Cubic Cs2RbBiH6 from first principles

This crystal was modelled from Cs2RbYF6 (Fm-3m) by replacing Y by Bi, then replacing F by H.

Method
VASP relaxed the cell in r2SCAN, with PBE PAW potentials (H, Rb_sv, Cs_sv, Bi_d), a 520 eV cutoff, Gaussian smearing of 0.02 eV. That geometry also served for the hybrid HSE06@PBE (GPAW). A copy was also relaxed with PBE (GPAW).

Computing times, on virtual CPUs of a shared server
Method | k-points | One run
r2SCAN (VASP) | 5×5×5 | not given
r2SCAN (GPAW) | 5×5×5 | 10 min on 4 CPUs
PBE (GPAW) | 5×5×5 | 1.8 min on 2 CPUs
MS2 (VASP) | 5×5×5 | not given
HSE06@PBE (GPAW) | 3×3×3 | 2.3 min on 2 CPUs
One run is the wall time to compute the 10-atom cell from scratch, at fixed geometry with those k-points, plus any analysis of its bands, orbitals and charges, which differs between methods.

The HSE06@PBE k-mesh misses a band edge, which was reached by a step of 0.35 eV along the r2SCAN bands. Spin-orbit coupling is left out of the properties listed below, though the crystal holds Bi.

Structure
The crystal is cubic (Fm-3m). Its primitive cell in POSCAR format:
Cs2RbBiH6
1.0
-3.4924 -3.4924 4.9389
-3.4924 3.4924 4.9389
-6.9847 0 0
H Rb Bi Cs
6 1 1 2
Direct
0.7805 0.2195 0.2195
0.2195 0.2195 0.7805
0.2195 0.7805 0.7805
0.2195 0.7805 0.2195
0.7805 0.2195 0.7805
0.7805 0.7805 0.2195
0.5 0.5 0.5
0 0 0
0.75 0.75 0.75
0.25 0.25 0.25

Rb has 6 H at 2.77 Å; Bi has 6 H at 2.17 Å.

Properties
Method | Band gap (eV) | Formation energy (eV/atom) | Volume per atom (Å³)
r2SCAN | 2.28 | −0.032 | 24.10
HSE06@PBE | 2.59 | n/a | n/a
PBE | 2.02 | 0.026 | 24.75

In r2SCAN the gap is indirect; the valence edge is mainly H s and Bi s; the conduction edge is mainly Bi p.

Stability
At 0 K, the machine-learned potential PET-MAD-S 1.6 finds it unstable, with imaginary vibration at the zone centre (down to 79i cm⁻¹).